Hexagonal Hf2TiAl3 from first principles

The starting structure is a calculated one from the Alexandria database (agm003416051).

Method
Our DFT code relaxed the cell in r2SCAN, with our DFT code's soft PAW datasets, plane waves to 500 eV, Gaussian smearing of 0.1 eV. That geometry also served for the hybrid HSE06 (our DFT code). A copy was also relaxed with PBEsol (our DFT code) and the machine-learned potential MACE-MPA-0.

Computing times, on virtual CPUs of a shared AMD EPYC server
Method | k-points | One run
r2SCAN (our DFT code) | 7×7×4 | 65 s on 1 CPU
r2SCAN (VASP) | 7×7×4 | not given
PBEsol (our DFT code) | 7×7×4 | 28 s on 1 CPU
r2SCAN+SOC (our DFT code) | 7×7×4 | 61 s on 2 CPUs
HLE17 (VASP) | 7×7×4 | not given
HSE06 (our DFT code) | 7×7×4 | 37 s on 8 CPUs
MACE-MPA-0 | n/a | under 1 s on 1 CPU
One run is the wall time to compute the 12-atom cell from scratch, at fixed geometry with those k-points, plus any analysis of its bands, orbitals and charges, which differs between methods.

HSE06 tends to make a metal's bands too wide and its moments too large, so a GGA is often nearer to measurement. The density of states is a broadened average over interpolated bands, and can be 20% or more from the value at the Fermi level itself.

Properties
Formation energy (eV/atom): r2SCAN gives −0.423, PBEsol gives −0.372, MACE-MPA-0 gives −0.397
Volume per atom (Å³): r2SCAN gives 17.92, PBEsol gives 17.64, MACE-MPA-0 gives 17.84
Bulk modulus (GPa): PBEsol gives 120, MACE-MPA-0 gives 132
Density of states within 0.4 eV of E_F (states/eV per atom): r2SCAN gives 0.83, HSE06 gives 0.63, PBEsol gives 0.91
Shear modulus (GPa): PBEsol gives 73, MACE-MPA-0 gives 74
Debye temperature from elasticity (K): PBEsol gives 392, MACE-MPA-0 gives 396
Highest phonon at Γ (cm⁻¹): PBEsol gives 465, MACE-MPA-0 gives 355

It has no band gap in r2SCAN, and the states at the Fermi level are mainly Ti d and Hf d. It has none in HSE06 either.

Stability
At 0 K, PBEsol finds no imaginary vibration at the zone centre.

Structure
The crystal is hexagonal (P63/mmc). Its primitive cell in POSCAR format:
Hf2TiAl3
1.0
5.3544 0 0
-2.6772 4.6371 0
0 0 8.6621
Al Ti Hf
6 2 4
Direct
0.8289 0.6579 0.25
0.1711 0.3421 0.75
0.1711 0.8289 0.75
0.8289 0.1711 0.25
0.3421 0.1711 0.25
0.6579 0.8289 0.75
0 0 0
0 0 0.5
0.3333 0.6667 0.051
0.6667 0.3333 0.949
0.6667 0.3333 0.551
0.3333 0.6667 0.449